Relaxed structures: CdZn11

One point defect at a time was put into CdZn11: Zn vacancy (site 4 of 7); O interstitial. The perfect cell has 24 atoms. Its lattice was held, and the atoms relaxed.

A neutral Zn vacancy (site 4 of 7) in CdZn11 (Pmm2), 24-atom cell, relaxed in PBE (VASP):
{"group": "Amm2", "cell": {"a": 13.832, "b": 5.609, "c": 9.717}, "sites": [["Cd", "2a", 0, 0, 0.0855], ["Cd", "2a", 0, 0, 0.5855], ["Zn", "2b", 0.5, 0, 0.9133], ["Zn", "4c", 0.1786, 0, 0.4138], ["Zn", "4c", 0.1801, 0, 0.9135], ["Zn", "4c", 0.3429, 0, 0.0818], ["Zn", "4c", 0.3452, 0, 0.5771], ["Zn", "4d", 0, 0.2498, 0.835], ["Zn", "4e", 0.5, 0.2462, 0.6665], ["Zn", "8f", 0.1845, 0.2483, 0.6691], ["Zn", "8f", 0.3468, 0.2408, 0.3366]]}

A neutral O interstitial in CdZn11 (Pmm2), 24-atom cell, relaxed in PBE (VASP):
25
Lattice="-2.8043 0 -4.8585 2.8043 0 -4.8585 0 -13.8317 0" pbc="T T T"
Zn -0.039 -9.067 -8.582
Zn 0.006 -4.724 -8.584
Cd 0 -0.066 -8.59
Zn 0.149 -11.297 -7.04
Zn 1.402 -4.749 -6.157
Zn -1.402 -0.355 -6.158
Zn 1.402 -0.31 -6.161
O -1.402 -12.102 -6.143
Zn 1.402 -9.086 -6.119
Zn -1.402 -8.976 -6.149
Zn -1.402 -4.683 -6.149
Zn 0.004 -6.86 -5.335
Zn 0.02 -2.539 -5.344
Zn 1.402 -11.405 -4.557
Zn -1.402 -11.202 -4.385
Zn 0.039 -9.067 -3.724
Zn -0.006 -4.724 -3.725
Cd 0 -0.066 -3.732
Zn -1.402 -6.918 -2.913
Zn 1.402 -6.843 -2.916
Zn -1.402 -2.609 -2.907
Zn 1.402 -2.552 -2.93
Zn -0.149 -11.297 -2.181
Zn -0.004 -6.86 -0.476
Zn -0.02 -2.539 -0.486
